Relaxed structures: Si2C3

In Si2C3, every Si atom was replaced by Ge or Sn. Each began in the structure of Si2C3, and the atoms and the lattice relaxed within its symmetry.

Si2C3 (R-3m), unstable to distortion according to a learned potential, relaxed in rVV10:
{"group": "R-3m", "cell": {"a": 2.792, "c": 45.473}, "sites": [["C", "6c", 0, 0, 0.1047], ["C", "6c", 0, 0, 0.1381], ["C", "6c", 0, 0, 0.4833], ["Si", "6c", 0, 0, 0.2469], ["Si", "6c", 0, 0, 0.2996]]}

Ge2C3 (R-3m), unstable to distortion according to a learned potential, relaxed in rVV10:
{"group": "R-3m", "cell": {"a": 2.912, "c": 47.409}, "sites": [["C", "6c", 0, 0, 0.1077], ["C", "6c", 0, 0, 0.139], ["C", "6c", 0, 0, 0.4842], ["Ge", "6c", 0, 0, 0.2455], ["Ge", "6c", 0, 0, 0.2994]]}

Sn2C3 (R-3m), unstable to distortion according to a learned potential, relaxed in rVV10:
{"group": "R-3m", "cell": {"a": 3.147, "c": 52.331}, "sites": [["C", "6c", 0, 0, 0.114], ["C", "6c", 0, 0, 0.1409], ["C", "6c", 0, 0, 0.4864], ["Sn", "6c", 0, 0, 0.2424], ["Sn", "6c", 0, 0, 0.3023]]}

Ge2C3 (R-3m), held on the lattice of Si2C3, relaxed in rVV10:
{"group": "R-3m", "cell": {"a": 2.792, "c": 45.458}, "sites": [["C", "6c", 0, 0, 0.1061], ["C", "6c", 0, 0, 0.1385], ["C", "6c", 0, 0, 0.4835], ["Ge", "6c", 0, 0, 0.2486], ["Ge", "6c", 0, 0, 0.3029]]}
